Li2Pb2Mg2O5 (P-3m1)

This crystal was derived from Li2Ba2Mg2O5 (P-3m1; itself made from Mg4H2O5 by substitution) by replacing Ba by Pb.

How was it computed?
Structure relaxed by PBE in the program VASP. Also run on that structure: the hybrid HSE06@PBE (GPAW). Relaxed separately: the machine-learned potential MACE-MPA-0.

Computing times, on virtual CPUs of a shared server
Method | k-points | One run
PBE (VASP) | 8×8×2 | not given
revTPSS (VASP) | 8×8×2 | not given
HSE06@PBE (GPAW) | 5×5×1 | 2.1 min on 2 CPUs
MACE-MPA-0 | n/a | under 1 s on 1 CPU
One run is the wall time to compute the 11-atom cell from scratch, at fixed geometry with those k-points, plus any analysis of its bands, orbitals and charges, which differs between methods.

A machine-learned potential finds that this structure, once disturbed, distorts and gains at least 87 meV per atom. Spin-orbit coupling is left out of the properties listed below, though the crystal holds Pb.

Where are the atoms?
The crystal is trigonal, P-3m1 (No. 164), with a = 3.310 Å, c = 14.153 Å. Its sites are Li 2d (2/3, 1/3, 0.4528); O 2d (2/3, 1/3, 0.2437), 2d (1/3, 2/3, 0.4057), 1a (0, 0, 0); Mg 2c (0, 0, 0.3218); Pb 2d (1/3, 2/3, 0.1192). Pb has 6 O at 2.55 to 2.60 Å.

What does the calculation predict?
Band gap (eV): PBE gives 0.31, HSE06@PBE gives 1.00
Formation energy (eV/atom): PBE gives −1.706, MACE-MPA-0 gives −1.815
Volume per atom (Å³): PBE gives 12.20, MACE-MPA-0 gives 12.29
Bulk modulus (GPa): MACE-MPA-0 gives 101
Harmonic-mean electron mass (m_e): PBE gives 0.480
Harmonic-mean hole mass (m_e): PBE gives 0.82

In PBE the gap is indirect; the valence edge is mainly O p; the conduction edge is mainly O p and Pb p.

What is known of its stability?
At 0 K, MACE-MPA-0 finds it unstable, with imaginary vibration in a supercell of 44 atoms (down to 148i cm⁻¹).